Computed properties of SbSeO (I4/mmm)

SbSeO was derived from BiSeO (I4/mmm) by replacing Bi by Sb.

Method
Structure relaxed by r2SCAN in our DFT code. Relaxed separately: the hybrid HSE06 (our DFT code), PBEsol (our DFT code) and the machine-learned potential MACE-MPA-0.

Computing times, on virtual CPUs of a shared AMD EPYC server
Method | k-points | One run
r2SCAN (our DFT code) | 9×9×9 | 52 s on 1 CPU
r2SCAN (VASP) | 9×9×9 | not given
PBEsol (our DFT code) | 9×9×9 | 31 s on 1 CPU
r2SCAN (our DFT code, second run) | 9×9×9 | 22 s on 1 CPU
rMGGAC (VASP) | 9×9×9 | not given
M06-SX (VASP) | 5×5×5 | not given
HSE06 (our DFT code) | 9×9×9 | 38 s on 8 CPUs
MACE-MPA-0 | n/a | under 1 s on 1 CPU
One run is the wall time to compute the 6-atom cell from scratch, at fixed geometry with those k-points, plus any analysis of its bands, orbitals and charges, which differs between methods.

A machine-learned potential finds that this structure, once disturbed, distorts and gains at least 54 meV per atom. Spin-orbit coupling is left out of the properties listed below, though the crystal holds Sb.

Structure
{"space_group": "I4/mmm (No. 139)", "abc_angstrom": [3.88, 3.88, 15.319], "angles": [90, 90, 90], "sites": [["O", "4d", 0, 0.5, 0.25], ["Se", "4e", 0, 0, 0.4235], ["Sb", "4e", 0, 0, 0.1703]]}

Sb has 4 O at 2.29 Å.

Properties
Property | r2SCAN | HSE06 | PBEsol | MACE-MPA-0
Band gap (eV) | 0.14 | 0.50 | 0.00 | n/a
Formation energy (eV/atom) | −0.663 | −0.567 | −0.700 | −0.769
Volume per atom (Å³) | 19.22 | 19.03 | 18.83 | 20.01
Harmonic-mean hole mass (m_e) | n/a | 0.51 | n/a | n/a
Highest TO phonon at Γ (cm⁻¹) | 382 | 396 | 375 | 340

Stability
At 0 K, r2SCAN finds it unstable, with imaginary vibration at the zone centre (down to 114i cm⁻¹), though local-orbital PBEsol in the program SIESTA finds no imaginary vibration at the zone centre.